Relaxed structures: SrCF

Biaxial strain was applied to SrCF in the (001) plane. Positive strain is tensile. Indices refer to the conventional cell of the ordered crystal (C2/m). The atoms and the rest of the lattice relaxed, so that the only stress is the imposed one.

SrCF (C2/m), relaxed in PBEsol (VASP):
{"group": "C2/m", "cell": {"a": 7.138, "b": 4.066, "c": 7.198, "beta": 95.68}, "sites": [["C", "4i", 0.0485, 0.5, 0.9316], ["F", "4i", 0.1781, 0, 0.6139], ["Sr", "4i", 0.1459, 0, 0.2669]]}

SrCF (C2/m), relaxed in WC (SIESTA):
{"group": "C2/m", "cell": {"a": 7.139, "b": 4.051, "c": 7.189, "beta": 96.03}, "sites": [["C", "4i", 0.0532, 0.5, 0.933], ["F", "4i", 0.1784, 0, 0.6135], ["Sr", "4i", 0.1439, 0, 0.2674]]}

SrCF (C2/m), -1.5% biaxial strain in the (001) plane, relaxed in HSE06 (VASP):
{"group": "C2/m", "cell": {"a": 7.113, "b": 4.05, "c": 7.346, "beta": 95.34}, "sites": [["C", "4i", 0.0464, 0.5, 0.9321], ["F", "4i", 0.1772, 0, 0.6125], ["Sr", "4i", 0.1466, 0, 0.2669]]}

SrCF (C2/m), -1.5% biaxial strain in the (001) plane, relaxed in PBEsol (VASP):
{"group": "C2/m", "cell": {"a": 7.03, "b": 4.005, "c": 7.296, "beta": 95.63}, "sites": [["C", "4i", 0.0477, 0.5, 0.9314], ["F", "4i", 0.1778, 0, 0.6124], ["Sr", "4i", 0.1451, 0, 0.2673]]}

SrCF (C2/m), -1.5% biaxial strain in the (001) plane, relaxed in r2SCAN (VASP):
{"group": "C2/m", "cell": {"a": 7.099, "b": 4.038, "c": 7.333, "beta": 95.5}, "sites": [["C", "4i", 0.0473, 0.5, 0.9323], ["F", "4i", 0.1772, 0, 0.6118], ["Sr", "4i", 0.1456, 0, 0.2675]]}

SrCF (C2/m), -1.5% biaxial strain in the (001) plane, relaxed in WC (SIESTA):
{"group": "C2/m", "cell": {"a": 7.032, "b": 3.99, "c": 7.286, "beta": 96.07}, "sites": [["C", "4i", 0.0527, 0.5, 0.933], ["F", "4i", 0.1782, 0, 0.612], ["Sr", "4i", 0.1429, 0, 0.2677]]}

SrCF (C2/m), -3% biaxial strain in the (001) plane, relaxed in HSE06 (VASP):
{"group": "C2/m", "cell": {"a": 7.005, "b": 3.988, "c": 7.445, "beta": 95.27}, "sites": [["C", "4i", 0.0457, 0.5, 0.932], ["F", "4i", 0.1769, 0, 0.6111], ["Sr", "4i", 0.1458, 0, 0.2671]]}

SrCF (C2/m), -3% biaxial strain in the (001) plane, relaxed in PBEsol (VASP):
{"group": "C2/m", "cell": {"a": 6.923, "b": 3.944, "c": 7.396, "beta": 95.63}, "sites": [["C", "4i", 0.0477, 0.5, 0.9319], ["F", "4i", 0.1777, 0, 0.6109], ["Sr", "4i", 0.1441, 0, 0.2673]]}

SrCF (C2/m), -3% biaxial strain in the (001) plane, relaxed in r2SCAN (VASP):
{"group": "C2/m", "cell": {"a": 6.991, "b": 3.976, "c": 7.43, "beta": 95.44}, "sites": [["C", "4i", 0.0467, 0.5, 0.9323], ["F", "4i", 0.177, 0, 0.6103], ["Sr", "4i", 0.1449, 0, 0.2678]]}

SrCF (C2/m), -3% biaxial strain in the (001) plane, relaxed in WC (SIESTA):
{"group": "C2/m", "cell": {"a": 6.925, "b": 3.93, "c": 7.383, "beta": 96.08}, "sites": [["C", "4i", 0.0525, 0.5, 0.9331], ["F", "4i", 0.1781, 0, 0.6102], ["Sr", "4i", 0.1418, 0, 0.2678]]}

SrCF (C2/m), -4.5% biaxial strain in the (001) plane, relaxed in HSE06 (VASP):
{"group": "C2/m", "cell": {"a": 6.896, "b": 3.927, "c": 7.549, "beta": 95.19}, "sites": [["C", "4i", 0.0451, 0.5, 0.9322], ["F", "4i", 0.1767, 0, 0.6099], ["Sr", "4i", 0.1452, 0, 0.2671]]}

SrCF (C2/m), -4.5% biaxial strain in the (001) plane, relaxed in PBEsol (VASP):
{"group": "C2/m", "cell": {"a": 6.816, "b": 3.883, "c": 7.498, "beta": 95.5}, "sites": [["C", "4i", 0.0465, 0.5, 0.9316], ["F", "4i", 0.1773, 0, 0.609], ["Sr", "4i", 0.1437, 0, 0.2676]]}

SrCF (C2/m), -4.5% biaxial strain in the (001) plane, relaxed in r2SCAN (VASP):
{"group": "C2/m", "cell": {"a": 6.883, "b": 3.915, "c": 7.531, "beta": 95.38}, "sites": [["C", "4i", 0.0462, 0.5, 0.9325], ["F", "4i", 0.1768, 0, 0.6087], ["Sr", "4i", 0.1443, 0, 0.2678]]}

SrCF (C2/m), -4.5% biaxial strain in the (001) plane, relaxed in WC (SIESTA):
{"group": "C2/m", "cell": {"a": 6.818, "b": 3.869, "c": 7.483, "beta": 96.1}, "sites": [["C", "4i", 0.0525, 0.5, 0.9336], ["F", "4i", 0.178, 0, 0.6086], ["Sr", "4i", 0.1407, 0, 0.2677]]}

SrCF (C2/m), -4.5% biaxial strain in the (001) plane, other dimensions held, relaxed in HSE06 (VASP):
{"group": "C2/m", "cell": {"a": 6.897, "b": 3.927, "c": 7.249, "beta": 95.12}, "sites": [["C", "4i", 0.0525, 0.5, 0.9346], ["F", "4i", 0.1798, 0, 0.6114], ["Sr", "4i", 0.141, 0, 0.2657]]}

SrCF (C2/m), -4.5% biaxial strain in the (001) plane, other dimensions held, relaxed in PBEsol (VASP):
{"group": "C2/m", "cell": {"a": 6.816, "b": 3.883, "c": 7.195, "beta": 95.43}, "sites": [["C", "4i", 0.0554, 0.5, 0.9352], ["F", "4i", 0.1812, 0, 0.6112], ["Sr", "4i", 0.1386, 0, 0.2656]]}

SrCF (C2/m), -4.5% biaxial strain in the (001) plane, other dimensions held, relaxed in r2SCAN (VASP):
{"group": "C2/m", "cell": {"a": 6.883, "b": 3.915, "c": 7.234, "beta": 95.3}, "sites": [["C", "4i", 0.0536, 0.5, 0.9351], ["F", "4i", 0.18, 0, 0.6107], ["Sr", "4i", 0.1401, 0, 0.2661]]}

SrCF (C2/m), -4.5% biaxial strain in the (001) plane, other dimensions held, relaxed in WC (SIESTA):
{"group": "C2/m", "cell": {"a": 6.818, "b": 3.869, "c": 7.187, "beta": 95.77}, "sites": [["C", "4i", 0.0592, 0.5, 0.936], ["F", "4i", 0.1816, 0, 0.6106], ["Sr", "4i", 0.1366, 0, 0.2664]]}
